Relaxed structures: Bi2Ge3O9

Biaxial strain was applied to Bi2Ge3O9 in the (11-20) plane. Positive strain is tensile. The atoms and the rest of the lattice relaxed, so that the only stress is the imposed one.

Bi2Ge3O9 (P63/m), relaxed in r2SCAN+D3(BJ) (VASP):
{"group": "P6_3/m", "cell": {"a": 6.957, "c": 9.853}, "sites": [["Bi", "4f", "1/3", "2/3", 0.0315], ["Ge", "6h", 0.0759, 0.7822, 0.75], ["O", "6h", 0.0674, 0.7983, 0.25], ["O", "12i", 0.0776, 0.6488, 0.6016]]}

Bi2Ge3O9 (P63/m), relaxed in rev-vdW-DF2 (VASP):
{"group": "P6_3/m", "cell": {"a": 6.985, "c": 9.983}, "sites": [["Bi", "4f", "1/3", "2/3", 0.0307], ["Ge", "6h", 0.0751, 0.7812, 0.75], ["O", "6h", 0.0673, 0.7952, 0.25], ["O", "12i", 0.0737, 0.6458, 0.6021]]}

Bi2Ge3O9 (P63/m), -1.2% biaxial strain in the (11-20) plane, relaxed in r2SCAN+D3(BJ) (VASP):
{"group": "P2_1/m", "cell": {"a": 6.905, "b": 9.735, "c": 6.906, "beta": 119.08}, "sites": [["Bi", "4f", 0.3326, 0.0354, 0.666], ["Ge", "2e", 0.0774, 0.75, 0.2953], ["Ge", "2e", 0.2175, 0.75, 0.9226], ["Ge", "2e", 0.2938, 0.25, 0.2142], ["O", "2e", 0.0664, 0.25, 0.2675], ["O", "2e", 0.2006, 0.25, 0.9282], ["O", "2e", 0.2719, 0.75, 0.2022], ["O", "4f", 0.0787, 0.5999, 0.4299], ["O", "4f", 0.3515, 0.6002, 0.9214], ["O", "4f", 0.4274, 0.1005, 0.3495]]}

Bi2Ge3O9 (P63/m), -1.2% biaxial strain in the (11-20) plane, relaxed in rev-vdW-DF2 (VASP):
{"group": "P2_1/m", "cell": {"a": 6.933, "b": 9.863, "c": 6.935, "beta": 119.07}, "sites": [["Bi", "4f", 0.3327, 0.0348, 0.6662], ["Ge", "2e", 0.0772, 0.75, 0.2959], ["Ge", "2e", 0.2187, 0.75, 0.9235], ["Ge", "2e", 0.2937, 0.25, 0.2148], ["O", "2e", 0.066, 0.25, 0.2701], ["O", "2e", 0.2032, 0.25, 0.9278], ["O", "2e", 0.2753, 0.75, 0.2055], ["O", "4f", 0.0752, 0.6003, 0.4292], ["O", "4f", 0.3546, 0.6007, 0.9253], ["O", "4f", 0.4265, 0.101, 0.3521]]}

Bi2Ge3O9 (P63/m), -2.4% biaxial strain in the (11-20) plane, relaxed in r2SCAN+D3(BJ) (VASP):
{"group": "P2_1/m", "cell": {"a": 6.853, "b": 9.617, "c": 6.859, "beta": 118.12}, "sites": [["Bi", "4f", 0.3318, 0.0392, 0.665], ["Ge", "2e", 0.0791, 0.75, 0.2963], ["Ge", "2e", 0.2174, 0.75, 0.9207], ["Ge", "2e", 0.2935, 0.25, 0.211], ["O", "2e", 0.0651, 0.25, 0.2664], ["O", "2e", 0.199, 0.25, 0.9245], ["O", "2e", 0.275, 0.75, 0.2021], ["O", "4f", 0.08, 0.5981, 0.4304], ["O", "4f", 0.3519, 0.5987, 0.92], ["O", "4f", 0.4259, 0.0994, 0.3482]]}

Bi2Ge3O9 (P63/m), -2.4% biaxial strain in the (11-20) plane, relaxed in rev-vdW-DF2 (VASP):
{"group": "P2_1/m", "cell": {"a": 6.881, "b": 9.743, "c": 6.888, "beta": 118.1}, "sites": [["Bi", "4f", 0.3319, 0.0386, 0.6656], ["Ge", "2e", 0.0793, 0.75, 0.2974], ["Ge", "2e", 0.2186, 0.75, 0.922], ["Ge", "2e", 0.2937, 0.25, 0.211], ["O", "2e", 0.0647, 0.25, 0.2682], ["O", "2e", 0.2015, 0.25, 0.9233], ["O", "2e", 0.2787, 0.75, 0.2059], ["O", "4f", 0.0766, 0.5985, 0.4301], ["O", "4f", 0.3549, 0.5993, 0.924], ["O", "4f", 0.4251, 0.1, 0.3504]]}

Bi2Ge3O9 (P63/m), -3.6% biaxial strain in the (11-20) plane, relaxed in r2SCAN+D3(BJ) (VASP):
{"group": "P2_1/m", "cell": {"a": 6.8, "b": 9.498, "c": 6.818, "beta": 117.08}, "sites": [["Bi", "4f", 0.3308, 0.0426, 0.6636], ["Ge", "2e", 0.0811, 0.75, 0.2971], ["Ge", "2e", 0.2175, 0.75, 0.9191], ["Ge", "2e", 0.2932, 0.25, 0.2074], ["O", "2e", 0.0635, 0.25, 0.2648], ["O", "2e", 0.1969, 0.25, 0.9208], ["O", "2e", 0.2786, 0.75, 0.202], ["O", "4f", 0.0813, 0.5964, 0.4306], ["O", "4f", 0.3522, 0.5972, 0.9184], ["O", "4f", 0.4242, 0.0983, 0.3466]]}

Bi2Ge3O9 (P63/m), -3.6% biaxial strain in the (11-20) plane, relaxed in rev-vdW-DF2 (VASP):
{"group": "P2_1/m", "cell": {"a": 6.828, "b": 9.623, "c": 6.846, "beta": 117.07}, "sites": [["Bi", "4f", 0.3309, 0.0421, 0.6645], ["Ge", "2e", 0.0813, 0.75, 0.2983], ["Ge", "2e", 0.2186, 0.75, 0.9205], ["Ge", "2e", 0.2935, 0.25, 0.2075], ["O", "2e", 0.0632, 0.25, 0.2665], ["O", "2e", 0.1996, 0.25, 0.9196], ["O", "2e", 0.2824, 0.75, 0.206], ["O", "4f", 0.0779, 0.5968, 0.4302], ["O", "4f", 0.3552, 0.5978, 0.9224], ["O", "4f", 0.4236, 0.099, 0.3488]]}

Bi2Ge3O9 (P63/m), -3.6% biaxial strain in the (11-20) plane, other dimensions held, relaxed in r2SCAN+D3(BJ) (VASP):
{"group": "P2_1/m", "cell": {"a": 6.77, "b": 9.498, "c": 6.77, "beta": 118.16}, "sites": [["Bi", "4f", 0.3347, 0.546, 0.6679], ["Ge", "2e", 0.0827, 0.25, 0.7829], ["Ge", "2e", 0.2105, 0.25, 0.2965], ["Ge", "2e", 0.2998, 0.75, 0.0836], ["O", "2e", 0.0787, 0.75, 0.8007], ["O", "2e", 0.204, 0.75, 0.2804], ["O", "2e", 0.271, 0.25, 0.068], ["O", "4f", 0.0799, 0.0968, 0.6472], ["O", "4f", 0.3486, 0.0974, 0.4268], ["O", "4f", 0.4313, 0.5961, 0.0809]]}

Bi2Ge3O9 (P63/m), -3.6% biaxial strain in the (11-20) plane, other dimensions held, relaxed in rev-vdW-DF2 (VASP):
{"group": "P2_1/m", "cell": {"a": 6.797, "b": 9.623, "c": 6.797, "beta": 118.16}, "sites": [["Bi", "4f", 0.3342, 0.5457, 0.6679], ["Ge", "2e", 0.0826, 0.25, 0.7826], ["Ge", "2e", 0.2107, 0.25, 0.2972], ["Ge", "2e", 0.3008, 0.75, 0.0842], ["O", "2e", 0.0799, 0.75, 0.7982], ["O", "2e", 0.2069, 0.75, 0.284], ["O", "2e", 0.2738, 0.25, 0.0687], ["O", "4f", 0.0767, 0.0974, 0.6448], ["O", "4f", 0.3507, 0.098, 0.4264], ["O", "4f", 0.4308, 0.5965, 0.0779]]}
